Relaxed structures: VNiSi

Biaxial strain was applied to VNiSi in the (111) plane. Positive strain is tensile. Indices refer to the conventional cell of the ordered crystal (F-43m). The atoms and the rest of the lattice relaxed, so that the only stress is the imposed one.

VNiSi (F-43m), +1.5% biaxial strain in the (111) plane, spin-polarized, relaxed in PBEsol (Quantum ESPRESSO):
{"group": "R3m", "cell": {"a": 3.89, "c": 9.278}, "sites": [["Ni", "3a", 0, 0, 0], ["Si", "3a", 0, 0, 0.7482], ["V", "3a", 0, 0, 0.2518]]}

VNiSi (F-43m), +3% biaxial strain in the (111) plane, spin-polarized, relaxed in PBEsol (Quantum ESPRESSO):
{"group": "R3m", "cell": {"a": 3.947, "c": 9.177}, "sites": [["Ni", "3a", 0, 0, 0], ["Si", "3a", 0, 0, 0.7464], ["V", "3a", 0, 0, 0.2536]]}

VNiSi (F-43m), +4.5% biaxial strain in the (111) plane, spin-polarized, relaxed in PBEsol (Quantum ESPRESSO):
{"group": "R3m", "cell": {"a": 4.005, "c": 9.084}, "sites": [["Ni", "3a", 0, 0, 0], ["Si", "3a", 0, 0, 0.2554], ["V", "3a", 0, 0, 0.7446]]}

VNiSi (F-43m), +4.5% biaxial strain in the (111) plane, other dimensions held, spin-polarized, relaxed in PBEsol (Quantum ESPRESSO):
{"group": "R3m", "cell": {"a": 4.005, "c": 9.387}, "sites": [["Ni", "3a", 0, 0, 0.0001], ["Si", "3a", 0, 0, 0.2528], ["V", "3a", 0, 0, 0.7472]]}
